Relaxed structures: In6NP2As3

In In6NP2As3, one As atom in 12 (site 1 of 3) was replaced by Se or Sn. All runs used one cell of 48 atoms, in which the atoms and the lattice relaxed.

In6NP2As3 (P1), relaxed in r2SCAN:
48
Lattice="-8.3605 -2.0601 -6.769 -2.4008 8.2577 6.7787 2.3942 8.2578 -6.7811" pbc="T T T"
In -3.463 6.197 -10.101
As -4.838 4.132 -9.384
As -4.839 8.261 -9.385
In -4.906 4.132 -6.787
In -4.908 8.261 -6.788
In -4.909 12.39 -6.788
In -0.879 6.194 -6.698
In 2.17 8.259 -6.582
As -2.344 4.13 -5.993
As -2.346 8.258 -5.994
P -6.088 2.067 -5.856
P -6.089 6.196 -5.857
P -6.091 10.325 -5.857
In 1.144 6.194 -3.725
In 1.143 10.322 -3.726
In -2.393 4.13 -3.407
In -2.394 8.259 -3.407
In -2.396 12.388 -3.408
In -5.859 2.068 -3.321
In -5.861 6.197 -3.321
In -5.862 10.326 -3.322
As -7.235 4.132 -2.604
As -7.237 8.261 -2.605
P -3.496 2.065 -2.465
As 0.031 4.129 -2.514
P -3.498 6.194 -2.465
As 0.029 8.258 -2.515
P -3.5 10.323 -2.466
As 0.028 12.387 -2.516
P -3.501 14.452 -2.467
In -7.305 8.261 -0.008
In -3.275 2.066 0.083
In -3.277 6.194 0.082
In -3.278 10.323 0.082
In -0.226 4.13 0.198
In -0.228 8.259 0.198
In -0.23 12.388 0.197
N -1.198 2.065 0.838
As -4.742 4.13 0.787
N -1.2 6.194 0.838
As -4.743 8.258 0.786
N -1.201 10.323 0.837
N -1.203 14.452 0.836
P -8.487 6.196 0.923
In -1.253 6.194 3.055
In -1.255 10.322 3.054
In -4.792 8.259 3.373
As -2.368 8.258 4.265

In6NP2As3 (P1), relaxed in PBEsol:
48
Lattice="-8.3247 -2.0485 -6.7418 -2.3925 8.219 6.7515 2.3826 8.2185 -6.7544" pbc="T T T"
In -3.443 6.169 -10.054
As -4.823 4.113 -9.349
As -4.825 8.223 -9.35
In -4.895 4.115 -6.76
In -4.897 8.225 -6.761
In -4.9 12.334 -6.762
In -0.876 6.165 -6.673
In 2.157 8.22 -6.55
As -2.341 4.109 -5.976
As -2.343 8.219 -5.977
P -6.065 2.06 -5.825
P -6.068 6.17 -5.826
P -6.07 10.279 -5.827
In 1.134 6.164 -3.718
In 1.132 10.274 -3.718
In -2.378 4.111 -3.396
In -2.381 8.22 -3.397
In -2.383 12.33 -3.398
In -5.828 2.06 -3.301
In -5.83 6.169 -3.302
In -5.833 10.279 -3.302
As -7.21 4.114 -2.596
As -7.213 8.223 -2.597
P -3.476 2.056 -2.454
As 0.037 4.109 -2.499
P -3.478 6.165 -2.454
As 0.034 8.218 -2.5
P -3.48 10.274 -2.455
As 0.032 12.328 -2.5
P -3.483 14.384 -2.456
In -7.285 8.225 -0.008
In -3.261 2.056 0.081
In -3.263 6.165 0.08
In -3.266 10.275 0.079
In -0.228 4.111 0.204
In -0.23 8.221 0.203
In -0.233 12.33 0.202
N -1.191 2.056 0.829
As -4.729 4.11 0.777
N -1.193 6.165 0.828
As -4.731 8.219 0.776
N -1.196 10.274 0.828
N -1.198 14.384 0.827
P -8.455 6.17 0.927
In -1.253 6.165 3.035
In -1.256 10.274 3.035
In -4.769 8.221 3.356
As -2.353 8.219 4.253

In6NP2As3 (P1), relaxed in r2SCAN+D3(BJ):
48
Lattice="-8.3229 -2.0497 -6.7389 -2.3897 8.2167 6.7479 2.3828 8.2167 -6.7504" pbc="T T T"
In -3.445 6.167 -10.054
As -4.818 4.112 -9.341
As -4.819 8.22 -9.342
In -4.888 4.112 -6.756
In -4.889 8.221 -6.757
In -4.891 12.329 -6.757
In -0.875 6.164 -6.669
In 2.157 8.218 -6.55
As -2.337 4.109 -5.971
As -2.339 8.217 -5.972
P -6.064 2.058 -5.828
P -6.066 6.166 -5.829
P -6.067 10.274 -5.829
In 1.138 6.163 -3.708
In 1.137 10.271 -3.709
In -2.379 4.109 -3.395
In -2.381 8.218 -3.396
In -2.383 12.326 -3.397
In -5.83 2.058 -3.304
In -5.832 6.167 -3.304
In -5.833 10.275 -3.305
As -7.204 4.112 -2.592
As -7.206 8.22 -2.593
P -3.478 2.055 -2.454
As 0.033 4.108 -2.498
P -3.48 6.163 -2.455
As 0.031 8.217 -2.499
P -3.481 10.271 -2.456
As 0.03 12.325 -2.499
P -3.483 14.38 -2.456
In -7.276 8.221 -0.008
In -3.259 2.055 0.081
In -3.261 6.164 0.08
In -3.263 10.272 0.08
In -0.228 4.11 0.2
In -0.23 8.218 0.199
In -0.231 12.326 0.199
N -1.189 2.055 0.832
As -4.723 4.109 0.778
N -1.191 6.163 0.831
As -4.725 8.217 0.777
N -1.193 10.272 0.831
N -1.194 14.38 0.83
P -8.452 6.166 0.92
In -1.248 6.163 3.041
In -1.25 10.271 3.04
In -4.767 8.218 3.353
As -2.355 8.217 4.251

In6NP2As3 (started in P1), relaxed in HSE06:
{"group": "Cm", "cell": {"a": 21.474, "b": 4.132, "c": 7.181, "beta": 109.5}, "sites": [["As", "2a", 0.0399, 0, 0.3713], ["As", "2a", 0.2073, 0, 0.8841], ["As", "2a", 0.379, 0, 0.3852], ["In", "2a", 0.007, 0, 0.9712], ["In", "2a", 0.008, 0.5, 0.5496], ["In", "2a", 0.1509, 0.5, 0.9881], ["In", "2a", 0.1674, 0, 0.5023], ["In", "2a", 0.3272, 0.5, 0.4908], ["In", "2a", 0.3396, 0, 0.002], ["N", "2a", 0.0419, 0.5, 0.8762], ["P", "2a", 0.2031, 0.5, 0.3641], ["P", "2a", 0.3792, 0.5, 0.8652]]}

Se substituting for As (site 1 of 3) in In6NP2As3 (P1), 1 in 12, relaxed in r2SCAN:
48
Lattice="-8.3624 -2.0651 -6.772 -2.4011 8.289 6.7779 2.3888 8.2869 -6.7796" pbc="T T T"
In -3.432 6.138 -10.147
As -4.856 4.139 -9.38
Se -4.832 8.288 -9.37
In -4.898 4.131 -6.775
In -4.903 12.45 -6.773
In -0.885 6.198 -6.695
In -4.877 8.29 -6.669
In 2.111 8.27 -6.559
As -2.346 4.136 -5.99
As -2.317 8.291 -5.995
P -6.109 2.056 -5.877
P -6.099 6.206 -5.886
P -6.1 10.372 -5.886
In 1.015 10.372 -3.753
In 1.123 6.201 -3.739
In -5.828 2.153 -3.366
In -2.379 4.146 -3.399
In -2.379 8.293 -3.395
In -2.38 12.436 -3.401
In -5.862 6.221 -3.338
In -5.863 10.364 -3.338
As -7.249 4.154 -2.599
As -7.233 8.292 -2.619
P -3.492 2.059 -2.474
As 0.043 4.141 -2.497
P -3.494 6.218 -2.48
As 0.059 8.279 -2.502
P -3.495 10.366 -2.477
As 0.054 12.457 -2.497
P -3.497 14.517 -2.47
In -7.294 8.291 -0.018
In -3.281 2.096 0.073
In -3.278 6.231 0.072
In -3.282 10.361 0.077
In -0.274 4.158 0.218
In -0.268 8.297 0.219
In -0.272 12.41 0.223
N -1.204 2.083 0.844
As -4.735 4.161 0.787
N -1.206 6.238 0.832
As -4.742 8.293 0.777
N -1.209 10.353 0.838
N -1.212 14.48 0.831
P -8.509 6.234 0.9
In -1.267 6.241 3.038
In -1.266 10.362 3.056
In -4.766 8.29 3.362
As -2.352 8.294 4.282

Se substituting for As (site 1 of 3) in In6NP2As3 (P1), 1 in 12, relaxed in PBEsol:
48
Lattice="-8.325 -2.0548 -6.7412 -2.3925 8.2518 6.7485 2.3793 8.2506 -6.7517" pbc="T T T"
In -3.412 6.114 -10.095
As -4.84 4.12 -9.342
Se -4.816 8.253 -9.332
In -4.887 4.113 -6.744
In -0.882 6.169 -6.67
In -4.891 12.398 -6.743
In -4.864 8.255 -6.644
In 2.099 8.236 -6.522
As -2.342 4.116 -5.973
As -2.31 8.254 -5.978
P -6.077 6.179 -5.855
P -6.078 10.33 -5.855
P -6.087 2.048 -5.845
In 1.113 6.171 -3.73
In 1.009 10.324 -3.739
In -2.364 4.126 -3.389
In -2.36 8.257 -3.386
In -2.363 12.381 -3.391
In -5.799 2.141 -3.342
In -5.827 6.194 -3.319
In -5.829 10.321 -3.32
As -7.222 4.138 -2.589
As -7.205 8.256 -2.611
P -3.468 2.049 -2.463
As 0.05 4.121 -2.477
P -3.47 6.191 -2.471
As 0.069 8.238 -2.482
P -3.472 10.32 -2.468
As 0.063 12.405 -2.478
P -3.474 14.453 -2.462
In -7.273 8.256 -0.019
In -3.266 2.087 0.072
In -3.265 6.202 0.067
In -3.269 10.315 0.073
In -0.277 4.14 0.227
In -0.272 8.262 0.227
In -0.274 12.357 0.23
N -1.195 2.07 0.837
As -4.721 4.142 0.776
N -1.199 6.208 0.821
As -4.729 8.255 0.764
N -1.203 10.31 0.829
N -1.207 14.417 0.82
P -8.479 6.21 0.902
In -1.267 6.215 3.018
In -1.265 10.317 3.036
In -4.738 8.253 3.343
As -2.334 8.258 4.274

Se substituting for As (site 1 of 3) in In6NP2As3 (P1), 1 in 12, relaxed in r2SCAN+D3(BJ):
48
Lattice="-8.3235 -2.0551 -6.7407 -2.39 8.2494 6.7465 2.3777 8.2475 -6.7486" pbc="T T T"
In -3.414 6.11 -10.099
As -4.834 4.12 -9.337
Se -4.811 8.249 -9.327
In -4.879 4.109 -6.743
In -0.881 6.167 -6.665
In -4.884 12.392 -6.741
In -4.858 8.25 -6.639
In 2.096 8.232 -6.525
As -2.338 4.116 -5.968
As -2.308 8.252 -5.973
P -6.074 6.176 -5.859
P -6.075 10.323 -5.859
P -6.085 2.046 -5.848
In 1.117 6.171 -3.721
In 1.013 10.323 -3.734
In -2.365 4.125 -3.387
In -2.364 8.254 -3.384
In -2.365 12.377 -3.388
In -5.799 2.142 -3.348
In -5.831 6.191 -3.322
In -5.832 10.316 -3.323
As -7.216 4.134 -2.586
As -7.2 8.253 -2.608
P -3.473 2.049 -2.463
As 0.046 4.121 -2.479
P -3.474 6.189 -2.47
As 0.064 8.24 -2.485
P -3.475 10.317 -2.467
As 0.058 12.399 -2.479
P -3.478 14.448 -2.46
In -7.265 8.251 -0.019
In -3.264 2.087 0.072
In -3.264 6.201 0.069
In -3.267 10.311 0.074
In -0.277 4.139 0.22
In -0.27 8.258 0.22
In -0.274 12.351 0.225
N -1.195 2.074 0.84
As -4.716 4.141 0.779
N -1.198 6.209 0.825
As -4.724 8.253 0.768
N -1.201 10.303 0.832
N -1.204 14.409 0.825
P -8.474 6.206 0.897
In -1.262 6.212 3.024
In -1.26 10.312 3.042
In -4.739 8.25 3.343
As -2.337 8.254 4.269

Se substituting for As (site 1 of 3) in In6NP2As3 (P1), 1 in 12, relaxed in HSE06:
48
Lattice="-8.3536 -2.0684 -6.7736 -2.3911 8.2795 6.7772 2.3884 8.2788 -6.7773" pbc="T T T"
In -3.429 6.13 -10.142
As -4.851 4.133 -9.375
Se -4.824 8.277 -9.365
In -4.89 4.126 -6.772
In -4.89 12.432 -6.77
In -0.879 6.189 -6.693
In -4.869 8.278 -6.669
In 2.117 8.263 -6.569
As -2.339 4.13 -5.986
As -2.311 8.279 -5.987
P -6.099 2.053 -5.874
P -6.089 6.198 -5.882
P -6.088 10.359 -5.88
In 1.019 10.354 -3.761
In 1.125 6.194 -3.744
In -5.823 2.146 -3.365
In -2.379 4.141 -3.398
In -2.375 8.283 -3.391
In -2.373 12.42 -3.397
In -5.852 6.212 -3.338
In -5.851 10.35 -3.336
As -7.238 4.147 -2.596
As -7.221 8.281 -2.614
P -3.487 2.056 -2.474
As 0.043 4.136 -2.506
P -3.487 6.211 -2.477
As 0.063 8.268 -2.507
P -3.486 10.354 -2.473
As 0.062 12.439 -2.503
P -3.485 14.499 -2.468
In -7.277 8.279 -0.016
In -3.272 2.087 0.072
In -3.264 6.218 0.073
In -3.266 10.348 0.079
In -0.268 4.154 0.207
In -0.265 8.291 0.216
In -0.265 12.4 0.218
N -1.202 2.071 0.842
As -4.723 4.152 0.791
N -1.198 6.222 0.832
As -4.726 8.281 0.78
N -1.201 10.348 0.841
N -1.203 14.474 0.833
P -8.491 6.225 0.903
In -1.26 6.228 3.03
In -1.256 10.351 3.049
In -4.757 8.277 3.362
As -2.343 8.283 4.273

Sn substituting for As (site 1 of 3) in In6NP2As3 (P1), 1 in 12, relaxed in r2SCAN:
48
Lattice="-8.3835 -2.0873 -6.8203 -2.386 8.25 6.8391 2.4238 8.2501 -6.8258" pbc="T T T"
In -3.349 6.121 -10.27
As -4.837 4.168 -9.445
Sn -4.872 8.249 -9.418
In -4.894 4.157 -6.842
In -4.879 12.315 -6.835
In -0.874 6.197 -6.732
In -4.93 8.226 -6.71
In 2.186 8.253 -6.647
P -6.087 2.075 -5.959
As -2.334 4.128 -6.03
As -2.335 8.246 -5.98
P -6.114 6.147 -5.813
P -6.101 10.316 -5.816
In 1.097 10.271 -3.857
In 1.163 6.219 -3.754
In -5.769 2.079 -3.442
In -2.34 4.154 -3.437
In -2.399 8.231 -3.391
In -2.354 12.34 -3.415
In -5.876 6.143 -3.289
In -5.864 10.318 -3.292
As -7.243 4.054 -2.609
As -7.233 8.234 -2.602
P -3.444 2.079 -2.52
As 0.081 4.138 -2.538
P -3.506 6.163 -2.455
As 0.02 8.251 -2.5
As 0.072 12.347 -2.509
P -3.419 14.431 -2.462
P -3.492 10.308 -2.448
In -3.33 2.049 0.028
In -7.29 8.241 -0.003
In -3.271 6.172 0.098
In -3.257 10.311 0.107
In -0.228 4.117 0.187
In -0.21 8.245 0.224
In -0.205 12.381 0.228
N -1.25 2.05 0.761
As -4.752 4.114 0.815
As -4.727 8.242 0.805
P -8.481 6.153 0.883
N -1.193 6.163 0.856
N -1.179 10.313 0.864
N -1.175 14.451 0.86
In -1.238 6.153 3.076
In -1.225 10.312 3.083
In -4.746 8.244 3.397
As -2.321 8.234 4.294

Sn substituting for As (site 1 of 3) in In6NP2As3 (P1), 1 in 12, relaxed in PBEsol:
48
Lattice="-8.3476 -2.0827 -6.7995 -2.3717 8.2046 6.8216 2.4178 8.2008 -6.8007" pbc="T T T"
In -3.313 6.097 -10.241
As -4.82 4.164 -9.411
Sn -4.87 8.2 -9.373
In -4.882 4.13 -6.815
In -4.86 12.239 -6.809
In -0.869 6.158 -6.708
In -4.92 8.177 -6.669
In 2.171 8.2 -6.617
As -2.332 4.1 -6.014
As -2.334 8.197 -5.964
P -6.068 2.055 -5.935
P -6.093 6.106 -5.779
P -6.078 10.258 -5.779
In 1.082 10.201 -3.858
In 1.157 6.185 -3.75
In -5.72 2.045 -3.433
In -2.311 4.129 -3.429
In -2.381 8.181 -3.379
In -2.326 12.265 -3.401
In -5.842 6.093 -3.265
In -5.829 10.272 -3.265
As -7.21 4.003 -2.601
As -7.196 8.185 -2.596
P -3.41 2.061 -2.514
As 0.101 4.112 -2.519
As 0.031 8.203 -2.479
As 0.098 12.267 -2.487
P -3.48 6.121 -2.442
P -3.466 10.249 -2.431
P -3.383 14.35 -2.445
In -3.32 2.037 0.023
In -7.263 8.191 -0.005
In -3.252 6.136 0.098
In -3.237 10.25 0.111
In -0.236 4.091 0.194
In -0.215 8.198 0.237
In -0.207 12.31 0.242
N -1.246 2.035 0.75
As -4.737 4.092 0.811
N -1.182 6.127 0.849
As -4.712 8.192 0.799
P -8.448 6.117 0.884
N -1.167 10.254 0.861
N -1.163 14.368 0.859
In -1.228 6.111 3.057
In -1.213 10.251 3.069
In -4.698 8.194 3.384
As -2.283 8.182 4.293

Sn substituting for As (site 1 of 3) in In6NP2As3 (P1), 1 in 12, relaxed in r2SCAN+D3(BJ):
48
Lattice="-8.3468 -2.0768 -6.792 -2.3755 8.2073 6.8111 2.4136 8.2072 -6.7974" pbc="T T T"
In -3.328 6.093 -10.228
As -4.816 4.151 -9.405
Sn -4.854 8.204 -9.375
In -4.875 4.137 -6.814
In -4.86 12.25 -6.805
In -0.87 6.165 -6.705
In -4.913 8.182 -6.679
In 2.175 8.21 -6.618
As -2.327 4.107 -6.009
As -2.329 8.204 -5.959
P -6.064 2.065 -5.935
P -6.092 6.114 -5.783
P -6.079 10.263 -5.787
In 1.09 10.218 -3.842
In 1.158 6.189 -3.739
In -5.739 2.064 -3.43
In -2.325 4.133 -3.427
In -2.387 8.189 -3.38
In -2.34 12.275 -3.403
In -5.849 6.107 -3.27
In -5.837 10.266 -3.273
As -7.213 4.026 -2.596
As -7.202 8.191 -2.59
P -3.425 2.069 -2.511
As 0.085 4.117 -2.523
As 0.022 8.209 -2.483
As 0.075 12.282 -2.492
P -3.399 14.357 -2.45
P -3.488 6.13 -2.444
P -3.475 10.255 -2.437
In -3.318 2.039 0.026
In -7.26 8.198 -0.003
In -3.256 6.14 0.097
In -3.242 10.257 0.105
In -0.229 4.093 0.187
In -0.211 8.201 0.225
In -0.206 12.316 0.229
N -1.244 2.04 0.754
As -4.735 4.094 0.809
N -1.185 6.131 0.85
As -4.709 8.199 0.799
P -8.446 6.122 0.879
N -1.171 10.26 0.858
N -1.167 14.377 0.855
In -1.232 6.12 3.063
In -1.219 10.258 3.07
In -4.72 8.201 3.38
As -2.305 8.191 4.281

Sn substituting for As (site 1 of 3) in In6NP2As3 (P1), 1 in 12, relaxed in HSE06:
48
Lattice="-8.3965 -2.0814 -6.8015 -2.4022 8.2058 6.8421 2.4494 8.2077 -6.8278" pbc="T T T"
In -3.28 6.119 -10.296
As -4.835 4.22 -9.429
Sn -4.897 8.208 -9.392
In -4.888 4.137 -6.824
In -4.87 12.238 -6.827
In -0.861 6.17 -6.72
In -4.943 8.182 -6.677
In 2.203 8.211 -6.639
P -6.088 2.054 -5.957
As -2.325 4.108 -6.019
As -2.341 8.206 -5.976
P -6.131 6.106 -5.795
P -6.12 10.269 -5.797
In 1.171 6.2 -3.753
In 1.09 10.202 -3.846
In -5.715 2.013 -3.452
In -2.32 4.141 -3.428
In -2.431 8.189 -3.387
In -2.348 12.274 -3.408
In -5.9 6.072 -3.273
In -5.888 10.297 -3.275
As -7.253 3.956 -2.599
As -7.236 8.189 -2.6
P -3.409 2.064 -2.509
As 0.102 4.12 -2.528
As -0.015 8.202 -2.5
As 0.072 12.279 -2.503
P -3.525 6.122 -2.447
P -3.515 10.265 -2.44
P -3.396 14.368 -2.45
In -3.336 2.036 0.042
In -7.296 8.193 -0.006
In -3.273 6.134 0.102
In -3.257 10.257 0.111
In -0.229 4.087 0.197
In -0.213 8.199 0.222
In -0.208 12.318 0.23
N -1.26 2.033 0.775
As -4.768 4.092 0.825
As -4.733 8.197 0.815
P -8.504 6.121 0.878
N -1.199 6.121 0.86
N -1.184 10.259 0.868
N -1.18 14.384 0.87
In -1.241 6.103 3.074
In -1.223 10.258 3.082
In -4.72 8.197 3.404
As -2.299 8.184 4.307
